Relaxed structures from a DFT study of Fe on Zr's site in ZrO2 (P21/c)

They can include metastable forms and reference structures, such as a clean host or a free molecule. Learned potentials proposed many of the starting structures, and made any amorphous part.

A periodic cell (FeO48Zr23, charge -2, atomic moments summing to 3.9 μB), relaxed in r2SCAN:
72
Lattice="6.0144 -5.2253 -5.2696 6.0144 5.2253 -5.2696 3.4302 0 10.5104" pbc="T T T"
O 8.503 0.859 -7.066
Zr 10.295 -0.207 -6.819
Zr 7.334 2.42 -6.36
Zr 7.359 -2.868 -6.345
O 9.081 -1.739 -6.104
O 10.934 1.251 -5.369
O 6.263 -1.255 -5.151
O 11.411 -1.276 -5.153
O 6.241 3.965 -5.186
O 8.089 -3.473 -4.477
O 8.087 1.756 -4.445
Zr 9.772 -2.419 -4.194
Zr 9.824 2.863 -4.16
Zr 6.914 0.225 -3.75
Zr 12.053 0.214 -3.746
O 8.655 -0.849 -3.46
O 5.342 1.329 -2.768
O 5.25 -3.856 -2.693
O 10.483 1.354 -2.749
O 5.855 -1.344 -2.529
O 10.97 -1.337 -2.516
O 5.785 3.832 -2.498
O 7.661 -4.365 -1.791
O 2.537 0.858 -1.84
O 7.666 0.873 -1.818
O 12.813 0.874 -1.834
Zr 4.261 -0.237 -1.547
Zr 9.397 -0.219 -1.536
Zr 14.581 -0.2 -1.533
Zr 6.479 -2.87 -1.136
Zr 6.468 2.4 -1.12
O 3.079 -1.756 -0.834
O 8.226 -1.749 -0.835
O 8.215 3.476 -0.825
O 4.915 1.26 -0.136
O 10.056 1.27 -0.123
O 5.405 -1.268 0.098
O 10.545 -1.263 0.109
O 7.237 -3.485 0.818
O 7.237 1.741 0.814
O 12.382 1.745 0.805
Zr 8.973 -2.401 1.086
Zr 8.966 2.845 1.088
Zr 6.05 0.219 1.512
Zr 11.204 0.227 1.528
Fe 0.946 0.204 1.6
O 2.692 -0.877 1.819
O 7.792 -0.869 1.794
O 12.921 -0.871 1.786
O 7.782 4.353 1.804
O 9.656 -3.899 2.466
O 4.493 1.348 2.5
O 9.619 1.357 2.502
O 10.101 -1.354 2.733
O 5.013 -1.343 2.746
O 10.129 3.886 2.711
O 6.819 0.886 3.429
Zr 3.363 -0.221 3.69
Zr 8.543 -0.229 3.727
Zr 5.631 2.399 4.145
Zr 5.63 -2.83 4.154
O 7.345 -1.722 4.432
O 7.34 3.515 4.432
O 9.12 -3.884 5.042
O 4.063 1.277 5.124
O 9.195 1.272 5.125
O 4.525 -1.264 5.359
O 6.401 1.743 6.053
Zr 8.149 2.884 6.346
Zr 8.166 -2.452 6.356
Zr 5.227 0.218 6.754
O 6.947 -0.893 7.05

A periodic cell (FeO48Zr23, atomic moments summing to 3.8 μB), relaxed in r2SCAN:
72
Lattice="6.0144 -5.2253 -5.2696 6.0144 5.2253 -5.2696 3.4302 0 10.5104" pbc="T T T"
O 8.564 0.903 -7.088
Zr 10.255 -0.256 -6.802
Zr 7.297 -2.876 -6.37
Zr 7.325 2.439 -6.368
O 9.047 -1.767 -6.042
O 10.905 1.293 -5.428
O 11.379 -1.277 -5.163
O 6.248 -1.248 -5.156
O 6.245 3.992 -5.192
O 7.973 -3.582 -4.371
O 8.091 1.759 -4.436
Zr 9.787 -2.426 -4.158
Zr 9.825 2.817 -4.202
Zr 12.07 0.21 -3.763
Zr 6.905 0.224 -3.744
O 8.619 -0.898 -3.453
O 5.533 -3.974 -2.848
O 10.473 1.329 -2.792
O 5.351 1.369 -2.752
O 5.812 -1.373 -2.528
O 10.956 -1.363 -2.545
O 5.887 3.91 -2.526
O 12.791 0.863 -1.857
O 2.525 0.876 -1.818
O 7.662 0.854 -1.819
O 7.701 -4.384 -1.689
Zr 4.249 -0.217 -1.546
Zr 9.406 -0.22 -1.545
Zr 14.579 -0.192 -1.548
Zr 6.493 -2.815 -1.116
Zr 6.496 2.397 -1.115
O 8.227 -1.752 -0.834
O 3.061 -1.723 -0.798
O 8.247 3.464 -0.845
O 4.901 1.27 -0.119
O 10.068 1.272 -0.137
O 5.396 -1.266 0.096
O 10.545 -1.261 0.104
O 7.22 -3.467 0.816
O 7.24 1.743 0.8
O 12.406 1.719 0.781
Zr 8.974 -2.392 1.094
Zr 8.979 2.838 1.088
Zr 6.054 0.229 1.503
Zr 11.215 0.225 1.521
O 7.778 -0.873 1.799
O 12.926 -0.905 1.839
O 2.524 -0.796 1.818
Fe 1.067 0.226 1.823
O 7.782 4.35 1.784
O 9.663 -3.894 2.447
O 4.457 1.321 2.505
O 9.64 1.345 2.498
O 4.894 -1.361 2.698
O 10.099 -1.354 2.739
O 10.125 3.884 2.704
O 6.804 0.889 3.411
Zr 8.534 -0.214 3.72
Zr 3.437 -0.217 3.778
Zr 5.627 -2.847 4.136
Zr 5.645 2.407 4.155
O 7.31 -1.696 4.432
O 7.341 3.528 4.437
O 9.062 -3.825 4.954
O 4.073 1.276 5.134
O 9.208 1.283 5.122
O 4.548 -1.265 5.363
O 6.422 1.742 6.044
Zr 8.152 -2.439 6.307
Zr 8.169 2.895 6.326
Zr 5.247 0.227 6.763
O 6.944 -0.897 7.064

A periodic cell (FeO48Zr23, charge +2, atomic moments summing to 3.7 μB), relaxed in r2SCAN:
72
Lattice="6.0144 -5.2253 -5.2696 6.0144 5.2253 -5.2696 3.4302 0 10.5104" pbc="T T T"
O 8.58 0.909 -7.097
Zr 10.266 -0.243 -6.801
Zr 7.4 2.395 -6.392
O 9.038 -1.766 -6.003
O 10.912 1.298 -5.446
O 11.376 -1.283 -5.165
O 6.245 -1.209 -5.15
O 6.259 4.319 -4.992
O 7.798 -3.751 -4.399
O 8.108 1.754 -4.449
Zr 9.842 2.803 -4.197
Zr 9.843 -2.406 -4.14
Zr 12.084 0.211 -3.782
Zr 6.915 0.234 -3.74
O 8.605 -0.948 -3.442
O 5.462 -3.991 -2.891
O 10.499 1.317 -2.8
O 5.358 1.388 -2.74
O 10.982 -1.373 -2.556
O 5.793 -1.351 -2.521
O 5.943 3.937 -2.521
O 7.628 -4.434 -1.863
O 12.829 0.901 -1.895
O 2.523 0.914 -1.82
O 7.682 0.853 -1.823
Zr 9.414 -0.232 -1.555
Zr 14.545 -0.205 -1.584
Zr 4.242 -0.19 -1.52
Zr 6.484 -2.808 -1.153
Zr 6.528 2.377 -1.091
O 8.232 -1.774 -0.856
O 3.069 -1.707 -0.782
O 8.237 3.481 -0.812
O 10.08 1.266 -0.155
O 4.895 1.272 -0.1
O 5.416 -1.28 0.105
O 10.553 -1.27 0.087
O 7.271 -3.547 0.711
O 7.252 1.719 0.8
O 12.412 1.706 0.776
Zr 8.961 -2.393 1.067
Zr 8.986 2.821 1.099
Zr 6.058 0.209 1.513
Zr 11.22 0.213 1.493
O 2.502 -0.858 1.842
O 7.768 -0.909 1.817
Fe 1.003 0.102 1.784
O 7.777 4.319 1.808
O 12.919 -0.936 1.879
O 9.64 -3.88 2.453
O 4.441 1.316 2.505
O 9.661 1.322 2.483
O 4.882 -1.354 2.719
O 10.117 -1.34 2.724
O 10.106 3.877 2.777
O 6.809 0.879 3.424
Zr 8.553 -0.187 3.716
Zr 3.429 -0.226 3.772
Zr 5.618 -2.849 4.144
Zr 10.761 -2.81 4.078
Zr 5.656 2.399 4.16
O 7.349 -1.717 4.453
O 7.412 3.508 4.459
O 9.01 -3.73 4.915
O 4.078 1.27 5.118
O 9.232 1.367 5.114
O 4.548 -1.271 5.386
O 6.417 1.753 6.06
Zr 8.105 -2.372 6.365
Zr 8.153 2.89 6.356
Zr 5.223 0.239 6.772
O 6.904 -0.881 7.098

A periodic cell (FeO48Zr23, charge -4), relaxed in r2SCAN:
72
Lattice="6.0144 -5.2253 -5.2696 6.0144 5.2253 -5.2696 3.4302 0 10.5104" pbc="T T T"
O 8.454 0.81 -7.059
Zr 10.286 -0.233 -6.798
Zr 7.33 2.409 -6.363
Zr 7.352 -2.887 -6.224
O 9.058 -1.708 -6.056
O 10.955 1.229 -5.343
O 6.186 3.836 -5.291
O 6.287 -1.218 -5.193
O 11.438 -1.284 -5.121
O 8.325 -3.634 -4.565
O 8.105 1.714 -4.477
Zr 9.832 -2.402 -4.178
Zr 9.841 2.836 -4.175
Zr 4.763 -2.436 -4.13
Zr 6.898 0.224 -3.756
Zr 12.087 0.235 -3.746
Fe 6.733 -3.981 -3.642
O 8.635 -0.887 -3.444
O 5.342 1.326 -2.784
O 10.505 1.35 -2.745
O 5.046 -3.853 -2.603
O 10.965 -1.334 -2.507
O 5.814 -1.226 -2.507
O 5.689 3.772 -2.447
O 7.69 -4.245 -1.976
O 2.524 0.894 -1.872
O 7.703 0.925 -1.857
O 12.855 0.914 -1.853
Zr 4.221 -0.213 -1.54
Zr 9.393 -0.223 -1.538
Zr 14.601 -0.24 -1.52
Zr 6.455 -2.84 -1.233
Zr 6.472 2.4 -1.137
O 3.078 -1.777 -0.854
O 8.198 -1.687 -0.813
O 8.166 3.542 -0.787
O 4.958 1.271 -0.147
O 10.046 1.275 -0.141
O 5.383 -1.26 0.103
O 10.532 -1.263 0.107
O 7.297 -3.559 0.741
O 7.275 1.71 0.794
O 12.365 1.736 0.799
Zr 8.982 -2.418 1.08
Zr 8.982 2.851 1.071
Zr 6.066 0.206 1.506
Zr 11.214 0.218 1.532
O 2.728 -0.983 1.845
O 7.781 -0.906 1.799
O 12.896 -0.889 1.791
O 7.77 4.302 1.849
O 9.625 -3.917 2.494
O 4.534 1.342 2.497
O 9.607 1.358 2.49
O 10.1 -1.376 2.719
O 5.066 -1.339 2.749
O 10.15 3.883 2.677
O 6.853 0.902 3.416
Zr 3.286 -0.216 3.588
Zr 8.567 -0.244 3.716
Zr 5.645 -2.816 4.163
Zr 5.634 2.383 4.151
O 7.365 -1.719 4.439
O 7.259 3.572 4.456
O 9.136 -3.96 5.14
O 9.179 1.245 5.126
O 4.054 1.289 5.118
O 4.519 -1.262 5.338
O 6.407 1.738 6.035
Zr 8.161 2.9 6.35
Zr 5.216 0.229 6.751
O 6.926 -0.856 7.059

A periodic cell (FeO48Zr23, charge -4, atomic moments summing to 3.8 μB), relaxed in r2SCAN:
72
Lattice="6.0144 -5.2253 -5.2696 6.0144 5.2253 -5.2696 3.4302 0 10.5104" pbc="T T T"
O 8.478 0.821 -7.042
Zr 10.304 -0.208 -6.825
Zr 7.327 2.415 -6.364
Zr 7.359 -2.892 -6.322
O 9.102 -1.754 -6.119
O 10.928 1.245 -5.353
O 6.273 -1.254 -5.152
O 11.434 -1.268 -5.153
O 6.243 3.906 -5.228
O 8.084 -3.412 -4.448
O 8.078 1.768 -4.431
Zr 9.785 -2.405 -4.201
Zr 9.826 2.869 -4.159
Zr 6.914 0.222 -3.751
Zr 12.057 0.221 -3.736
O 8.676 -0.82 -3.471
O 5.345 1.321 -2.77
O 5.192 -3.845 -2.662
O 10.475 1.361 -2.743
O 5.868 -1.347 -2.53
O 10.983 -1.334 -2.52
O 5.773 3.809 -2.496
O 2.545 0.843 -1.835
O 7.654 0.851 -1.8
O 12.801 0.851 -1.813
O 7.648 -4.373 -1.74
Zr 4.267 -0.244 -1.556
Zr 9.404 -0.222 -1.53
Zr 14.591 -0.207 -1.535
Zr 6.485 -2.88 -1.131
Zr 6.47 2.397 -1.119
O 3.095 -1.782 -0.857
O 8.24 -1.764 -0.843
O 8.23 3.446 -0.846
O 4.91 1.256 -0.141
O 10.036 1.265 -0.116
O 5.41 -1.264 0.094
O 10.555 -1.261 0.107
O 7.225 1.762 0.831
O 12.357 1.771 0.825
O 7.22 -3.45 0.853
Zr 8.983 -2.403 1.094
Zr 8.975 2.848 1.084
Zr 6.051 0.221 1.519
Zr 11.194 0.229 1.537
Fe 0.9 0.249 1.562
O 2.706 -0.867 1.794
O 7.816 -0.839 1.774
O 12.928 -0.848 1.769
O 7.805 4.38 1.787
O 9.663 -3.911 2.469
O 4.484 1.36 2.497
O 9.595 1.36 2.518
O 10.119 -1.372 2.735
O 5.033 -1.345 2.732
O 10.152 3.883 2.697
O 6.802 0.862 3.449
Zr 3.347 -0.217 3.668
Zr 8.548 -0.242 3.724
Zr 5.626 2.396 4.144
Zr 5.624 -2.831 4.161
O 7.346 -1.732 4.418
O 7.345 3.498 4.414
O 9.076 -3.874 5.043
O 4.055 1.276 5.127
O 9.189 1.254 5.133
O 4.533 -1.255 5.347
O 6.39 1.77 6.067
Zr 8.158 2.895 6.34
Zr 8.169 -2.462 6.352
Zr 5.23 0.219 6.742
O 6.97 -0.865 7.027

A periodic cell (FeO48Zr23, charge -3, atomic moments summing to 3.1 μB), relaxed in r2SCAN:
72
Lattice="6.0144 -5.2253 -5.2696 6.0144 5.2253 -5.2696 3.4302 0 10.5104" pbc="T T T"
O 8.512 0.85 -7.073
Zr 10.317 -0.214 -6.83
Zr 7.355 -2.875 -6.377
Zr 7.325 2.434 -6.365
O 9.091 -1.74 -6.127
O 10.879 1.263 -5.35
O 6.189 3.884 -5.291
O 6.267 -1.264 -5.174
O 11.409 -1.28 -5.157
O 8.078 -3.408 -4.504
O 8.057 1.787 -4.415
Zr 9.793 -2.396 -4.199
Zr 9.807 2.875 -4.156
Zr 6.905 0.204 -3.761
Zr 12.077 0.24 -3.78
O 8.673 -0.823 -3.49
Fe 7.257 -4.632 -3.265
O 5.343 1.307 -2.785
O 5.296 -3.879 -2.713
O 10.456 1.35 -2.748
O 5.85 -1.353 -2.561
O 10.971 -1.339 -2.542
O 5.755 3.784 -2.493
O 2.541 0.851 -1.853
O 7.627 0.79 -1.786
O 12.776 0.831 -1.823
Zr 4.268 -0.246 -1.571
Zr 9.407 -0.223 -1.549
Zr 14.584 -0.208 -1.546
O 7.448 -4.653 -1.21
Zr 6.49 -2.874 -1.11
Zr 6.476 2.388 -1.135
O 8.272 -1.824 -0.88
O 8.306 3.315 -0.901
O 3.079 -1.759 -0.841
O 4.906 1.256 -0.145
O 10.066 1.254 -0.122
O 5.395 -1.257 0.077
O 10.55 -1.256 0.096
O 7.204 1.786 0.837
O 12.385 1.752 0.795
O 7.151 -3.321 0.978
Zr 8.971 -2.403 1.084
Zr 8.975 2.833 1.064
Zr 6.045 0.218 1.508
Zr 11.22 0.228 1.522
O 7.84 -0.789 1.739
O 7.816 4.394 1.744
O 12.927 -0.868 1.765
O 2.676 -0.829 1.822
O 9.67 -3.903 2.435
O 4.496 1.347 2.495
O 9.626 1.364 2.496
O 5.022 -1.354 2.719
O 10.103 -1.361 2.718
O 10.145 3.886 2.673
O 6.814 0.873 3.429
Zr 3.285 -0.2 3.691
Zr 8.54 -0.226 3.71
Zr 5.622 -2.829 4.127
Zr 5.626 2.397 4.138
O 7.342 -1.726 4.394
O 7.298 3.525 4.407
O 9.088 -3.847 4.961
O 9.196 1.237 5.114
O 4.061 1.285 5.119
O 4.537 -1.265 5.347
O 6.41 1.741 6.041
Zr 8.178 -2.475 6.329
Zr 8.169 2.892 6.323
Zr 5.234 0.208 6.727
O 6.954 -0.903 7.024

A periodic cell (FeO48Zr23, charge -3, atomic moments summing to 4.7 μB), relaxed in r2SCAN:
72
Lattice="6.0144 -5.2253 -5.2696 6.0144 5.2253 -5.2696 3.4302 0 10.5104" pbc="T T T"
O 8.496 0.851 -7.061
Zr 10.291 -0.207 -6.825
Zr 7.349 -2.868 -6.351
Zr 7.325 2.416 -6.359
O 9.085 -1.746 -6.113
O 10.929 1.248 -5.374
O 11.41 -1.276 -5.154
O 6.253 3.965 -5.181
O 6.265 -1.252 -5.149
O 8.088 -3.469 -4.474
O 8.088 1.755 -4.441
Zr 9.78 -2.415 -4.194
Zr 9.831 2.862 -4.16
Zr 6.912 0.225 -3.747
Zr 12.059 0.214 -3.744
O 8.659 -0.847 -3.466
O 5.341 1.33 -2.765
O 10.481 1.354 -2.755
O 5.251 -3.857 -2.696
O 5.855 -1.347 -2.531
O 10.978 -1.339 -2.525
O 5.78 3.827 -2.49
O 7.653 -4.381 -1.776
O 2.527 0.85 -1.832
O 12.799 0.848 -1.816
O 7.66 0.859 -1.809
Zr 4.259 -0.236 -1.551
Zr 9.408 -0.222 -1.533
Zr 14.58 -0.201 -1.531
Zr 6.483 -2.872 -1.134
Zr 6.475 2.398 -1.113
O 3.082 -1.762 -0.843
O 8.235 -1.763 -0.846
O 8.226 3.46 -0.833
O 4.91 1.257 -0.139
O 10.043 1.268 -0.12
O 5.403 -1.266 0.092
O 10.552 -1.262 0.101
O 7.223 -3.463 0.832
O 7.225 1.76 0.83
O 12.369 1.767 0.817
Zr 8.979 -2.397 1.088
Zr 8.973 2.847 1.092
Zr 6.051 0.22 1.516
Zr 11.189 0.232 1.526
Fe 0.961 0.218 1.6
O 2.697 -0.878 1.815
O 12.929 -0.851 1.77
O 7.809 -0.845 1.779
O 7.799 4.378 1.789
O 9.651 -3.896 2.472
O 4.483 1.355 2.495
O 9.601 1.359 2.517
O 10.118 -1.358 2.732
O 5.026 -1.346 2.732
O 10.134 3.887 2.715
O 6.799 0.861 3.45
Zr 3.376 -0.228 3.692
Zr 8.544 -0.23 3.723
Zr 5.626 2.397 4.145
Zr 5.624 -2.833 4.155
O 7.354 -1.741 4.415
O 7.36 3.489 4.415
O 9.122 -3.886 5.051
O 4.051 1.273 5.126
O 9.19 1.271 5.137
O 4.536 -1.263 5.358
O 6.385 1.767 6.07
Zr 8.155 -2.45 6.349
Zr 8.147 2.888 6.345
Zr 5.218 0.222 6.748
O 6.958 -0.872 7.035

A periodic cell (FeO48Zr23, charge -1, atomic moments summing to 4.8 μB), relaxed in r2SCAN:
72
Lattice="6.0144 -5.2253 -5.2696 6.0144 5.2253 -5.2696 3.4302 0 10.5104" pbc="T T T"
O 8.528 0.883 -7.081
Zr 10.286 -0.22 -6.818
Zr 7.338 -2.856 -6.367
Zr 7.339 2.416 -6.361
O 9.068 -1.746 -6.073
O 10.926 1.265 -5.392
O 6.255 -1.255 -5.152
O 11.397 -1.278 -5.149
O 6.267 4.008 -5.137
O 8.057 -3.521 -4.448
O 8.097 1.742 -4.45
Zr 9.795 -2.41 -4.175
Zr 9.82 2.848 -4.171
Zr 12.062 0.216 -3.75
Zr 6.91 0.222 -3.745
O 8.637 -0.88 -3.451
O 5.346 -3.907 -2.755
O 5.345 1.335 -2.76
O 10.485 1.348 -2.765
O 5.836 -1.355 -2.527
O 10.967 -1.346 -2.527
O 5.803 3.85 -2.496
O 7.675 -4.36 -1.828
O 2.531 0.871 -1.83
O 7.669 0.872 -1.824
O 12.815 0.882 -1.844
Zr 4.253 -0.229 -1.542
Zr 9.398 -0.22 -1.537
Zr 14.578 -0.194 -1.531
Zr 6.482 -2.862 -1.142
Zr 6.475 2.397 -1.117
O 3.072 -1.745 -0.822
O 8.219 -1.746 -0.833
O 8.216 3.483 -0.824
O 4.905 1.263 -0.128
O 10.058 1.272 -0.129
O 5.395 -1.27 0.104
O 10.544 -1.263 0.105
O 7.245 -3.499 0.792
O 7.238 1.739 0.81
O 12.388 1.737 0.795
Zr 8.97 -2.395 1.083
Zr 8.967 2.844 1.094
Zr 6.051 0.222 1.509
Zr 11.204 0.228 1.522
Fe 1.023 0.223 1.571
O 2.622 -0.87 1.812
O 7.781 -0.879 1.802
O 12.913 -0.887 1.808
O 7.78 4.35 1.808
O 9.652 -3.89 2.468
O 4.483 1.341 2.5
O 9.626 1.352 2.502
O 4.959 -1.344 2.734
O 10.1 -1.348 2.735
O 10.12 3.887 2.728
O 6.815 0.886 3.426
Zr 3.374 -0.217 3.716
Zr 8.538 -0.221 3.727
Zr 5.624 -2.831 4.151
Zr 5.64 2.4 4.152
O 7.339 -1.72 4.433
O 7.362 3.514 4.442
O 9.136 -3.882 5.047
O 4.063 1.276 5.124
O 9.202 1.283 5.127
O 4.527 -1.264 5.367
O 6.403 1.742 6.054
Zr 8.151 -2.443 6.348
Zr 8.152 2.885 6.357
Zr 5.227 0.222 6.762
O 6.938 -0.894 7.058

A periodic cell (FeO48Zr23, charge +1, atomic moments summing to 2.9 μB), relaxed in r2SCAN:
72
Lattice="6.0144 -5.2253 -5.2696 6.0144 5.2253 -5.2696 3.4302 0 10.5104" pbc="T T T"
O 8.573 0.914 -7.1
Zr 10.254 -0.258 -6.791
Zr 7.379 2.397 -6.388
O 9.027 -1.778 -5.996
O 10.909 1.288 -5.44
O 11.369 -1.291 -5.151
O 6.245 -1.212 -5.163
O 6.284 4.263 -4.971
O 8.114 1.732 -4.459
O 7.873 -3.765 -4.37
Zr 9.842 2.802 -4.199
Zr 9.829 -2.416 -4.144
Zr 4.741 2.908 -4.147
Zr 12.081 0.212 -3.774
Zr 6.908 0.229 -3.743
O 8.602 -0.95 -3.44
O 5.476 -3.993 -2.867
O 10.482 1.318 -2.799
O 5.36 1.378 -2.744
O 5.806 -1.367 -2.533
O 10.975 -1.367 -2.548
O 5.919 3.928 -2.497
O 7.656 -4.424 -1.857
O 12.805 0.908 -1.893
O 2.525 0.9 -1.822
O 7.685 0.864 -1.832
Zr 4.238 -0.211 -1.539
Zr 9.413 -0.228 -1.55
Zr 14.567 -0.133 -1.54
Zr 6.479 -2.827 -1.161
Zr 6.521 2.379 -1.097
O 8.221 -1.765 -0.854
O 3.051 -1.703 -0.773
O 8.229 3.496 -0.805
O 4.904 1.266 -0.112
O 10.068 1.27 -0.141
O 5.406 -1.286 0.094
O 10.548 -1.266 0.091
O 7.267 -3.542 0.716
O 7.254 1.72 0.794
O 12.413 1.701 0.769
Zr 8.968 -2.396 1.063
Zr 8.972 2.844 1.12
Zr 6.052 0.216 1.5
Zr 11.207 0.219 1.5
O 2.518 -0.888 1.848
O 7.758 -0.911 1.812
Fe 1.043 0.11 1.769
O 7.773 4.339 1.82
O 12.91 -0.933 1.88
O 9.67 -3.894 2.412
O 4.449 1.312 2.495
O 9.657 1.333 2.488
O 4.888 -1.353 2.718
O 10.092 -1.348 2.723
O 10.105 3.888 2.789
O 6.823 0.921 3.389
Zr 8.529 -0.203 3.72
Zr 3.438 -0.227 3.777
Zr 10.709 -2.85 4.096
Zr 5.623 -2.837 4.152
Zr 5.678 2.413 4.156
O 7.267 -1.633 4.465
O 7.418 3.544 4.476
O 9.013 -3.712 4.873
O 4.097 1.277 5.101
O 9.223 1.353 5.12
O 4.529 -1.269 5.395
O 6.436 1.75 6.046
Zr 8.143 -2.426 6.307
Zr 5.253 0.232 6.761
O 6.922 -0.908 7.094

A periodic cell (FeO48Zr23, atomic moments summing to 3.9 μB), relaxed in r2SCAN:
72
Lattice="6.0144 -5.2253 -5.2696 6.0144 5.2253 -5.2696 3.4302 0 10.5104" pbc="T T T"
O 8.54 0.899 -7.094
Zr 10.244 -0.282 -6.803
Zr 7.296 -2.89 -6.375
Zr 7.322 2.401 -6.369
O 9.029 -1.765 -6.05
O 10.885 1.268 -5.431
O 6.221 -1.25 -5.16
O 11.359 -1.301 -5.151
O 6.234 4.067 -5.094
O 7.987 -3.569 -4.421
O 8.076 1.735 -4.436
Zr 9.755 -2.45 -4.165
Zr 9.813 2.786 -4.2
Zr 12.049 0.177 -3.761
Zr 6.887 0.201 -3.746
O 8.606 -0.91 -3.451
O 5.498 -4.016 -2.863
O 5.326 1.311 -2.759
O 10.459 1.302 -2.79
O 5.793 -1.409 -2.535
O 10.942 -1.385 -2.532
O 5.804 3.825 -2.487
O 12.784 0.857 -1.866
O 7.658 -4.43 -1.791
O 7.642 0.829 -1.816
O 2.517 0.861 -1.831
Zr 4.229 -0.248 -1.55
Zr 9.385 -0.246 -1.544
Zr 14.559 -0.201 -1.531
Zr 6.468 -2.85 -1.135
Zr 6.463 2.359 -1.11
O 8.205 -1.792 -0.849
O 3.038 -1.742 -0.787
O 8.211 3.454 -0.836
O 4.882 1.238 -0.12
O 10.047 1.246 -0.137
O 5.387 -1.304 0.093
O 10.518 -1.29 0.104
O 7.222 -3.534 0.769
O 7.224 1.708 0.805
O 12.39 1.685 0.771
Zr 8.953 -2.423 1.086
Zr 8.949 2.818 1.097
Zr 6.034 0.203 1.504
Zr 11.185 0.201 1.518
O 7.746 -0.921 1.804
O 12.886 -0.929 1.839
O 2.511 -0.84 1.81
Fe 1.042 0.17 1.775
O 7.758 4.318 1.804
O 9.646 -3.92 2.438
O 4.443 1.293 2.504
O 9.616 1.321 2.493
O 4.873 -1.382 2.705
O 10.075 -1.37 2.735
O 10.095 3.859 2.742
O 6.792 0.874 3.405
Zr 8.515 -0.234 3.72
Zr 3.414 -0.251 3.77
Zr 5.607 -2.871 4.143
Zr 5.632 2.382 4.152
O 7.277 -1.699 4.445
O 7.348 3.501 4.449
O 9.043 -3.816 4.941
O 4.052 1.246 5.119
O 9.193 1.289 5.12
O 4.518 -1.294 5.373
O 6.397 1.714 6.043
Zr 8.133 -2.465 6.303
Zr 8.14 2.872 6.354
Zr 5.224 0.202 6.764
O 6.904 -0.942 7.079

A periodic cell (FeO48Zr23, charge -3, atomic moments summing to 3.1 μB), relaxed in r2SCAN:
72
Lattice="6.0144 -5.2253 -5.2696 6.0144 5.2253 -5.2696 3.4302 0 10.5104" pbc="T T T"
O 8.503 0.845 -7.049
Zr 10.321 -0.186 -6.82
Zr 7.35 2.433 -6.369
Zr 7.381 -2.868 -6.32
O 9.116 -1.734 -6.111
O 10.949 1.266 -5.35
O 11.446 -1.251 -5.15
O 6.283 -1.237 -5.155
O 6.261 3.925 -5.239
O 8.092 -3.4 -4.446
O 8.095 1.782 -4.44
Zr 4.759 -2.446 -4.154
Zr 9.789 -2.389 -4.196
Zr 9.836 2.887 -4.16
Zr 6.929 0.244 -3.753
Zr 12.068 0.24 -3.736
O 8.687 -0.803 -3.468
O 5.36 1.347 -2.77
O 5.227 -3.829 -2.668
O 10.492 1.379 -2.736
O 5.879 -1.328 -2.528
O 10.989 -1.313 -2.511
O 5.798 3.842 -2.5
O 2.561 0.867 -1.836
O 7.673 0.882 -1.809
O 12.825 0.888 -1.824
O 7.679 -4.332 -1.741
Zr 4.283 -0.222 -1.552
Zr 9.406 -0.2 -1.533
Zr 14.607 -0.187 -1.536
Zr 6.495 -2.856 -1.131
Zr 6.478 2.423 -1.126
O 3.11 -1.757 -0.853
O 8.246 -1.729 -0.831
O 8.238 3.478 -0.836
O 4.93 1.279 -0.137
O 10.066 1.288 -0.121
O 5.424 -1.242 0.102
O 10.564 -1.242 0.114
O 7.244 -3.445 0.849
O 7.25 1.77 0.823
O 12.38 1.778 0.816
Zr 8.993 -2.384 1.092
Zr 8.986 2.864 1.082
Fe 0.912 0.239 1.543
Zr 6.069 0.241 1.512
Zr 11.223 0.242 1.537
O 2.703 -0.858 1.803
O 7.817 -0.838 1.785
O 12.939 -0.843 1.781
O 7.807 4.381 1.798
O 9.681 -3.889 2.468
O 4.507 1.369 2.499
O 9.628 1.377 2.503
O 5.03 -1.324 2.738
O 10.118 -1.347 2.736
O 10.162 3.903 2.687
O 6.832 0.9 3.434
Zr 3.349 -0.188 3.668
Zr 8.564 -0.218 3.729
Zr 5.649 2.418 4.149
Zr 5.646 -2.806 4.157
O 7.357 -1.703 4.423
O 7.346 3.541 4.428
O 9.096 -3.857 5.039
O 4.079 1.3 5.126
O 9.208 1.272 5.123
O 4.541 -1.238 5.346
O 6.418 1.775 6.056
Zr 8.178 2.915 6.34
Zr 5.255 0.236 6.745
O 6.981 -0.855 7.033
